Relaxed structures: HfTi4N5

One point defect at a time was put into HfTi4N5: N vacancy (site 2 of 3); Ti vacancy (site 1 of 2); Ti-on-Hf antisite. The perfect cell has 40 atoms. Its lattice was held, and the atoms relaxed.

A neutral N vacancy (site 2 of 3) in HfTi4N5 (R-3m), 40-atom cell, relaxed in r2SCAN:
{"group": "R3m", "cell": {"a": 6.091, "c": 37.093}, "sites": [["Hf", "3a", 0, 0, 0.9994], ["Hf", "9b", 0.1667, 0.3335, 0.3335], ["N", "3a", 0, 0, 0.1018], ["N", "3a", 0, 0, 0.5], ["N", "3a", 0, 0, 0.7024], ["N", "3a", 0, 0, 0.8986], ["N", "9b", 0.0011, 0.5005, 0.2972], ["N", "9b", 0.0026, 0.5013, 0.8988], ["N", "9b", 0.0028, 0.5014, 0.7029], ["N", "9b", 0.1667, 0.3334, 0.8334], ["N", "9b", 0.1672, 0.3343, 0.4349], ["Ti", "3a", 0, 0, 0.1993], ["Ti", "3a", 0, 0, 0.4031], ["Ti", "3a", 0, 0, 0.5976], ["Ti", "3a", 0, 0, 0.8007], ["Ti", "9b", 0.0037, 0.5019, 0.1996], ["Ti", "9b", 0.0108, 0.5054, 0.5966], ["Ti", "9b", 0.1671, 0.3342, 0.134], ["Ti", "9b", 0.168, 0.336, 0.7358]]}

A neutral N vacancy (site 2 of 3) in HfTi4N5 (R-3m), 40-atom cell, relaxed in PBEsol:
{"group": "R3m", "cell": {"a": 6.048, "c": 36.868}, "sites": [["Hf", "3a", 0, 0, 0.9995], ["Hf", "9b", 0.1674, 0.3348, 0.3336], ["N", "3a", 0, 0, 0.1018], ["N", "3a", 0, 0, 0.5], ["N", "3a", 0, 0, 0.7027], ["N", "3a", 0, 0, 0.8984], ["N", "9b", 0.0008, 0.5004, 0.2969], ["N", "9b", 0.0017, 0.5009, 0.7031], ["N", "9b", 0.0026, 0.5013, 0.8987], ["N", "9b", 0.1667, 0.3334, 0.8334], ["N", "9b", 0.1671, 0.3342, 0.435], ["Ti", "3a", 0, 0, 0.1993], ["Ti", "3a", 0, 0, 0.4031], ["Ti", "3a", 0, 0, 0.5976], ["Ti", "3a", 0, 0, 0.8007], ["Ti", "9b", 0.0033, 0.5017, 0.1995], ["Ti", "9b", 0.0117, 0.5059, 0.5964], ["Ti", "9b", 0.1671, 0.3341, 0.134], ["Ti", "9b", 0.1677, 0.3355, 0.7358]]}

A neutral Ti vacancy (site 1 of 2) in HfTi4N5 (R-3m), 40-atom cell, relaxed in r2SCAN:
{"group": "R3m", "cell": {"a": 6.091, "c": 37.093}, "sites": [["Hf", "3a", 0, 0, 0.9997], ["Hf", "9b", 0.0009, 0.5005, 0], ["N", "3a", 0, 0, 0.1022], ["N", "3a", 0, 0, 0.2968], ["N", "3a", 0, 0, 0.5002], ["N", "3a", 0, 0, 0.7027], ["N", "3a", 0, 0, 0.8983], ["N", "9b", 0.0026, 0.5013, 0.1017], ["N", "9b", 0.0138, 0.5069, 0.4989], ["N", "9b", 0.1668, 0.3336, 0.036], ["N", "9b", 0.1676, 0.3351, 0.6305], ["N", "9b", 0.1735, 0.3471, 0.2329], ["Ti", "3a", 0, 0, 0.4032], ["Ti", "3a", 0, 0, 0.599], ["Ti", "3a", 0, 0, 0.7987], ["Ti", "9b", 0.0096, 0.5048, 0.8026], ["Ti", "9b", 0.1672, 0.3345, 0.5325], ["Ti", "9b", 0.1689, 0.3377, 0.736], ["Ti", "9b", 0.1715, 0.3431, 0.9288]]}

A neutral Ti vacancy (site 1 of 2) in HfTi4N5 (R-3m), 40-atom cell, relaxed in PBEsol:
{"group": "R3m", "cell": {"a": 6.048, "c": 36.868}, "sites": [["Hf", "3a", 0, 0, 0.9997], ["Hf", "9b", 0.0007, 0.5004, 0], ["N", "3a", 0, 0, 0.1022], ["N", "3a", 0, 0, 0.2964], ["N", "3a", 0, 0, 0.5002], ["N", "3a", 0, 0, 0.703], ["N", "3a", 0, 0, 0.8982], ["N", "9b", 0.0026, 0.5013, 0.1018], ["N", "9b", 0.012, 0.506, 0.4992], ["N", "9b", 0.1668, 0.3336, 0.0364], ["N", "9b", 0.1677, 0.3353, 0.6301], ["N", "9b", 0.1727, 0.3453, 0.2326], ["Ti", "3a", 0, 0, 0.4032], ["Ti", "3a", 0, 0, 0.5989], ["Ti", "3a", 0, 0, 0.7989], ["Ti", "9b", 0.0087, 0.5043, 0.8025], ["Ti", "9b", 0.1671, 0.3342, 0.5325], ["Ti", "9b", 0.1684, 0.3368, 0.736], ["Ti", "9b", 0.1709, 0.3418, 0.9289]]}

A neutral Ti-on-Hf antisite in HfTi4N5 (R-3m), 40-atom cell, relaxed in r2SCAN:
{"group": "R-3m", "cell": {"a": 6.091, "c": 37.093}, "sites": [["Hf", "9e", 0, 0.5, 0], ["N", "3b", 0, 0, 0.5], ["N", "6c", 0, 0, 0.1014], ["N", "6c", 0, 0, 0.2976], ["N", "9d", 0, 0.5, 0.5], ["N", "18h", 0.0001, 0.5001, 0.1012], ["N", "18h", 0.0044, 0.5022, 0.7018], ["Ti", "3a", 0, 0, 0], ["Ti", "6c", 0, 0, 0.1997], ["Ti", "6c", 0, 0, 0.4028], ["Ti", "18h", 0.0007, 0.5003, 0.8004], ["Ti", "18h", 0.0045, 0.5023, 0.598]]}

A neutral Ti-on-Hf antisite in HfTi4N5 (R-3m), 40-atom cell, relaxed in PBEsol:
{"group": "R-3m", "cell": {"a": 6.048, "c": 36.868}, "sites": [["Hf", "9e", 0, 0.5, 0], ["N", "3b", 0, 0, 0.5], ["N", "6c", 0, 0, 0.1015], ["N", "6c", 0, 0, 0.2972], ["N", "9d", 0, 0.5, 0.5], ["N", "18h", 0.0003, 0.5001, 0.1013], ["N", "18h", 0.0054, 0.5027, 0.7021], ["Ti", "3a", 0, 0, 0], ["Ti", "6c", 0, 0, 0.1996], ["Ti", "6c", 0, 0, 0.4026], ["Ti", "18h", 0.0005, 0.5002, 0.8005], ["Ti", "18h", 0.0039, 0.5019, 0.598]]}
